Relaxed structures: Pd2Cu

Films of Pd2Cu were cut with (001), (110) or (101) faces. Each has the bulk's composition, and bare surfaces. Indices refer to the conventional cell of the ordered crystal (I4/mmm). On the cubic axes of the simpler crystal in which Cu and Pd aren't told apart, (001) is of the type {100}, (110) is of the type {100} and (101) is of the type {331}. The in-plane lattice was held at the bulk's, and all atoms relaxed.

Pd2Cu (I4/mmm), relaxed in r2SCAN:
{"group": "I4/mmm", "cell": {"a": 2.731, "c": 11.118}, "sites": [["Cu", "2a", 0, 0, 0], ["Pd", "4e", 0, 0, 0.341]]}

Pd2Cu (I4/mmm), relaxed in PBEsol:
{"group": "I4/mmm", "cell": {"a": 2.714, "c": 11.018}, "sites": [["Cu", "2a", 0, 0, 0], ["Pd", "4e", 0, 0, 0.3403]]}

The (001) surface of Pd2Cu (I4/mmm), 11.0 Å film, relaxed in r2SCAN:
6
Lattice="2.731 0 0 0 2.731 0 0 0 22.0291" pbc="T T F"
Pd 0 0 6.494
Cu 1.366 1.366 8.232
Pd 0 0 10.007
Pd 1.366 1.366 12.022
Cu 0 0 13.797
Pd 1.366 1.366 15.535

The (001) surface of Pd2Cu (I4/mmm), 11.0 Å film, relaxed in PBEsol:
6
Lattice="2.7144 0 0 0 2.7144 0 0 0 22.0291" pbc="T T F"
Pd 0 0 6.525
Cu 1.357 1.357 8.254
Pd 0 0 10.024
Pd 1.357 1.357 12.005
Cu 0 0 13.775
Pd 1.357 1.357 15.504

The (110) surface of Pd2Cu (I4/mmm), 9.6 Å film, relaxed in r2SCAN:
15
Lattice="3.8622 0 0 -1.9311 5.5588 0 0 0 20.6763" pbc="T T F"
Pd 0 1.741 6.483
Pd 1.931 3.818 6.483
Cu 1.931 0 6.584
Cu 0 0 8.413
Pd 1.931 1.783 8.416
Pd 0 3.776 8.416
Cu 1.931 0 10.338
Pd 0 1.76 10.338
Pd 1.931 3.798 10.338
Cu 0 0 12.263
Pd 1.931 1.783 12.26
Pd 0 3.776 12.26
Cu 1.931 0 14.092
Pd 0 1.741 14.194
Pd 1.931 3.818 14.194

The (110) surface of Pd2Cu (I4/mmm), 9.6 Å film, relaxed in PBEsol:
15
Lattice="3.8387 0 0 -1.9193 5.509 0 0 0 20.6763" pbc="T T F"
Pd 0 1.739 6.511
Pd 1.919 3.77 6.511
Cu 1.919 0 6.598
Cu 0 0 8.426
Pd 1.919 1.772 8.426
Pd 0 3.737 8.426
Cu 1.919 0 10.338
Pd 0 1.754 10.338
Pd 1.919 3.755 10.338
Cu 0 0 12.251
Pd 1.919 1.772 12.25
Pd 0 3.737 12.25
Cu 1.919 0 14.078
Pd 0 1.739 14.165
Pd 1.919 3.77 14.165

The (101) surface of Pd2Cu (I4/mmm), 13.2 Å film, relaxed in r2SCAN:
15
Lattice="2.731 0 0 -1.3655 5.7241 0 0 0 25.3342" pbc="T T F"
Pd 1.366 1.313 6.559
Cu 1.366 5.029 7.429
Pd 0 3.026 8.205
Pd 1.366 0.736 9.15
Cu 1.366 4.387 10.001
Pd 0 2.374 10.928
Pd 1.366 0.072 11.757
Cu 1.366 3.759 12.667
Pd 0 1.723 13.578
Pd 0 5.145 14.406
Cu 1.366 3.132 15.333
Pd 0 1.059 16.184
Pd 0 4.493 17.129
Cu 1.366 2.49 17.905
Pd 0 0.482 18.775

The (101) surface of Pd2Cu (I4/mmm), 13.2 Å film, relaxed in PBEsol:
15
Lattice="2.7144 0 0 -1.3572 5.6737 0 0 0 25.3342" pbc="T T F"
Pd 1.357 1.322 6.6
Cu 1.357 4.989 7.454
Pd 0 2.996 8.239
Pd 1.357 0.741 9.17
Cu 1.357 4.354 10.019
Pd 0 2.347 10.938
Pd 1.357 0.081 11.764
Cu 1.357 3.726 12.667
Pd 0 1.698 13.57
Pd 0 5.106 14.397
Cu 1.357 3.099 15.315
Pd 0 1.039 16.164
Pd 0 4.457 17.095
Cu 1.357 2.463 17.881
Pd 0 0.457 18.734
